Computed properties of K5ClI4 (Immm)

K5ClI4 was modelled from Rb5ClI4 (Immm) by replacing Rb by K.

Method
Structure relaxed by r2SCAN in our DFT code. Also run on that structure: the hybrid HSE06 (our DFT code). Relaxed separately: PBEsol (our DFT code) and the machine-learned potential PET-MAD-S 1.6.

Computing times, on virtual CPUs of a shared Intel Xeon server
Method | k-points | One run
r2SCAN (our DFT code) | 5×5×5 | 2.2 min on 1 CPU
PBEsol (our DFT code) | 5×5×5 | 1.9 min on 1 CPU
mBJ (VASP) | 5×5×5 | not given
MGGAC (VASP) | 5×5×5 | not given
HSE06 (our DFT code) | 3×3×3 | 69 s on 2 CPUs
RS-DDH (our DFT code) | 3×3×3 | 82 s on 2 CPUs
PET-MAD-S 1.6 | n/a | under 1 s on 1 CPU
One run is the wall time to compute the 10-atom cell from scratch, at fixed geometry with those k-points, plus any analysis of its bands, orbitals and charges, which differs between methods. One run of RS-DDH (our DFT code) leaves out the run for its permittivity.

Spin-orbit coupling is left out of the properties listed below, though the crystal holds I. The formation energy's elemental references include the I2 molecule.

Structure
The crystal is orthorhombic (Immm). Its primitive cell in POSCAR format:
K5ClI4
1.0
-4.8754 0 0
0 6.9794 0
2.4377 -3.4897 -12.3078
Cl K I
1 5 4
Direct
0 0.5 0
0 0 0
0.797 0.797 0.594
0.203 0.203 0.406
0.5872 0.5872 0.1743
0.4128 0.4128 0.8257
0.4006 0.9006 0.8012
0.5994 0.0994 0.1988
0.1937 0.6937 0.3875
0.8063 0.3063 0.6125

Properties
Property | r2SCAN | HSE06 | PBEsol | PET-MAD-S 1.6
Band gap (eV) | 4.51 | 4.90 | 3.82 | n/a
Formation energy (eV/atom) | −1.892 | n/a | −1.688 | −1.914
Volume per atom (Å³) | 41.88 | n/a | 40.44 | 41.49
Bulk modulus (GPa) | n/a | n/a | 13 | 13
Harmonic-mean electron mass (m_e) | 0.363 | n/a | 0.341 | n/a
Harmonic-mean hole mass (m_e) | 1.31 | n/a | 1.14 | n/a
Long-wavelength refractive index | 1.63 | n/a | 1.69 | n/a
Shear modulus (GPa) | n/a | n/a | 7 | 7

In r2SCAN the gap is direct; the valence edge is mainly I p. The hybrid RS-DDH in our DFT code disagrees on the band gap, giving 6.39 eV.

Stability
At 0 K, r2SCAN finds a vibration that is very soft or unstable.